Relaxed structures: Ti2Bi5O12

In Ti2Bi5O12, every O atom was replaced by S or Se. Each began in the structure of Ti2Bi5O12, and the atoms and the lattice relaxed within its symmetry.

Ti2Bi5O12 (C2/m), relaxed in PBEsol (our DFT code):
{"group": "C2/m", "cell": {"a": 12.611, "b": 6.022, "c": 7.294, "beta": 107.19}, "sites": [["Bi", "2a", 0, 0, 0], ["Bi", "4i", 0.1901, 0.5, 0.3363], ["Bi", "4i", 0.1915, 0.5, 0.855], ["O", "4i", 0.0001, 0.5, 0.3198], ["O", "4i", 0.0014, 0, 0.3237], ["O", "8j", 0.1434, 0.2425, 0.0693], ["O", "8j", 0.1602, 0.2671, 0.5839], ["Ti", "4h", 0, 0.2399, 0.5]]}

Ti2Bi5O12 (C2/m), relaxed in BEEF-vdW (VASP):
{"group": "C2/m", "cell": {"a": 12.806, "b": 6.125, "c": 7.441, "beta": 107.17}, "sites": [["Bi", "2a", 0, 0, 0], ["Bi", "4i", 0.1893, 0.5, 0.8541], ["Bi", "4i", 0.1896, 0.5, 0.3366], ["O", "4i", 0.0004, 0.5, 0.321], ["O", "4i", 0.0015, 0, 0.3254], ["O", "8j", 0.1438, 0.244, 0.069], ["O", "8j", 0.1594, 0.2667, 0.5836], ["Ti", "4h", 0, 0.2381, 0.5]]}

Ti2Bi5O12 (C2/m), relaxed in r2SCAN+rVV10 (our DFT code):
{"group": "C2/m", "cell": {"a": 12.598, "b": 6.041, "c": 7.264, "beta": 107.25}, "sites": [["Bi", "2a", 0, 0, 0], ["Bi", "4i", 0.1892, 0.5, 0.3349], ["Bi", "4i", 0.1908, 0.5, 0.855], ["O", "4i", 0.0001, 0.5, 0.3182], ["O", "4i", 0.0013, 0, 0.3229], ["O", "8j", 0.1415, 0.2428, 0.0692], ["O", "8j", 0.1598, 0.268, 0.5844], ["Ti", "4h", 0, 0.2393, 0.5]]}

Ti2Bi5O12 (C2/m), relaxed in HSE06 (our DFT code):
{"group": "C2/m", "cell": {"a": 12.596, "b": 6.056, "c": 7.268, "beta": 107.29}, "sites": [["Bi", "2a", 0, 0, 0], ["Bi", "4i", 0.1868, 0.5, 0.3332], ["Bi", "4i", 0.1896, 0.5, 0.8526], ["O", "4i", 0.0003, 0.5, 0.3189], ["O", "4i", 0.0012, 0, 0.3244], ["O", "8j", 0.1403, 0.2421, 0.0701], ["O", "8j", 0.1588, 0.2701, 0.5841], ["Ti", "4h", 0, 0.2382, 0.5]]}

Ti2Bi5O12 (C2/m), relaxed in LDA (CP2K):
{"group": "C2/m", "cell": {"a": 12.592, "b": 5.986, "c": 7.281, "beta": 107.2}, "sites": [["Bi", "2a", 0, 0, 0], ["Bi", "4i", 0.1897, 0.5, 0.8546], ["Bi", "4i", 0.1899, 0.5, 0.3363], ["O", "4i", 0.0001, 0.5, 0.6786], ["O", "4i", 0.0013, 0, 0.3248], ["O", "8j", 0.1443, 0.2429, 0.0696], ["O", "8j", 0.1592, 0.2654, 0.5833], ["Ti", "4h", 0, 0.2392, 0.5]]}

Ti2Bi5S12 (C2/m), relaxed in PBEsol (our DFT code):
{"group": "C2/m", "cell": {"a": 15.301, "b": 7.011, "c": 8.649, "beta": 105.9}, "sites": [["Bi", "2a", 0, 0, 0], ["Bi", "4i", 0.1834, 0.5, 0.3358], ["Bi", "4i", 0.2042, 0.5, 0.854], ["S", "4i", 0.0023, 0.5, 0.6998], ["S", "4i", 0.0117, 0, 0.3221], ["S", "8j", 0.1481, 0.2498, 0.0724], ["S", "8j", 0.1623, 0.2563, 0.5876], ["Ti", "4h", 0, 0.2526, 0.5]]}

Ti2Bi5S12 (C2/m), relaxed in BEEF-vdW (VASP):
{"group": "C2/m", "cell": {"a": 15.639, "b": 7.177, "c": 8.795, "beta": 105.87}, "sites": [["Bi", "2a", 0, 0, 0], ["Bi", "4i", 0.1805, 0.5, 0.3342], ["Bi", "4i", 0.2067, 0.5, 0.8524], ["S", "4i", 0.0007, 0.5, 0.697], ["S", "4i", 0.0064, 0, 0.3211], ["S", "8j", 0.1483, 0.2484, 0.0734], ["S", "8j", 0.161, 0.2574, 0.5851], ["Ti", "4h", 0, 0.252, 0.5]]}

Ti2Bi5S12 (C2/m), relaxed in r2SCAN+rVV10 (our DFT code):
{"group": "C2/m", "cell": {"a": 15.377, "b": 7.099, "c": 8.596, "beta": 105.8}, "sites": [["Bi", "2a", 0, 0, 0], ["Bi", "4i", 0.1821, 0.5, 0.3359], ["Bi", "4i", 0.2069, 0.5, 0.8539], ["S", "4i", 0.0015, 0.5, 0.7013], ["S", "4i", 0.0155, 0, 0.3239], ["S", "8j", 0.1464, 0.2495, 0.0712], ["S", "8j", 0.1624, 0.2556, 0.5908], ["Ti", "4h", 0, 0.253, 0.5]]}

Ti2Bi5S12 (C2/m), relaxed in HSE06 (our DFT code):
{"group": "C2/m", "cell": {"a": 15.367, "b": 7.106, "c": 8.653, "beta": 105.84}, "sites": [["Bi", "2a", 0, 0, 0], ["Bi", "4i", 0.1807, 0.5, 0.3343], ["Bi", "4i", 0.2067, 0.5, 0.8517], ["S", "4i", 0.001, 0.5, 0.6985], ["S", "4i", 0.0111, 0, 0.3235], ["S", "8j", 0.1478, 0.248, 0.0739], ["S", "8j", 0.162, 0.2592, 0.5872], ["Ti", "4h", 0, 0.2525, 0.5]]}

Ti2Bi5Se12 (C2/m), relaxed in PBEsol (our DFT code):
{"group": "C2/m", "cell": {"a": 16.09, "b": 7.268, "c": 8.909, "beta": 104.57}, "sites": [["Bi", "2a", 0, 0, 0], ["Bi", "4i", 0.1776, 0.5, 0.349], ["Bi", "4i", 0.2137, 0.5, 0.8626], ["Se", "4i", 0.0039, 0.5, 0.7071], ["Se", "4i", 0.0354, 0, 0.3313], ["Se", "8j", 0.1441, 0.2561, 0.074], ["Se", "8j", 0.1611, 0.2467, 0.6022], ["Ti", "4h", 0, 0.254, 0.5]]}

Ti2Bi5Se12 (C2/m), relaxed in BEEF-vdW (VASP):
{"group": "C2/m", "cell": {"a": 16.555, "b": 7.499, "c": 9.146, "beta": 105.12}, "sites": [["Bi", "2a", 0, 0, 0], ["Bi", "4i", 0.1748, 0.5, 0.3426], ["Bi", "4i", 0.2146, 0.5, 0.8584], ["Se", "4i", 0.0019, 0.5, 0.7038], ["Se", "4i", 0.0188, 0, 0.326], ["Se", "8j", 0.1455, 0.2519, 0.0727], ["Se", "8j", 0.1602, 0.2531, 0.593], ["Ti", "4h", 0, 0.2546, 0.5]]}

Ti2Bi5Se12 (C2/m), relaxed in r2SCAN+rVV10 (our DFT code):
{"group": "C2/m", "cell": {"a": 16.194, "b": 7.385, "c": 8.891, "beta": 104.93}, "sites": [["Bi", "2a", 0, 0, 0], ["Bi", "4i", 0.1773, 0.5, 0.3441], ["Bi", "4i", 0.2148, 0.5, 0.8609], ["Se", "4i", 0.0019, 0.5, 0.7077], ["Se", "4i", 0.0293, 0, 0.3292], ["Se", "8j", 0.1438, 0.2534, 0.0712], ["Se", "8j", 0.1615, 0.2506, 0.5995], ["Ti", "4h", 0, 0.2551, 0.5]]}

Ti2Bi5Se12 (C2/m), relaxed in HSE06 (our DFT code):
{"group": "C2/m", "cell": {"a": 16.222, "b": 7.387, "c": 8.988, "beta": 105.13}, "sites": [["Bi", "2a", 0, 0, 0], ["Bi", "4i", 0.1752, 0.5, 0.3408], ["Bi", "4i", 0.2133, 0.5, 0.8576], ["Se", "4i", 0.0022, 0.5, 0.7049], ["Se", "4i", 0.0242, 0, 0.3277], ["Se", "8j", 0.1457, 0.2511, 0.0738], ["Se", "8j", 0.1609, 0.2542, 0.5944], ["Ti", "4h", 0, 0.2541, 0.5]]}

Ti2Bi5Se12 (C2/m), relaxed in LDA (CP2K):
{"group": "C2/m", "cell": {"a": 16.077, "b": 7.232, "c": 8.791, "beta": 104.39}, "sites": [["Bi", "2a", 0, 0, 0], ["Bi", "4i", 0.1751, 0.5, 0.354], ["Bi", "4i", 0.2172, 0.5, 0.8647], ["Se", "4i", 0.0042, 0.5, 0.7085], ["Se", "4i", 0.04, 0, 0.3346], ["Se", "8j", 0.1427, 0.2584, 0.0735], ["Se", "8j", 0.1599, 0.2424, 0.6062], ["Ti", "4h", 0, 0.2545, 0.5]]}
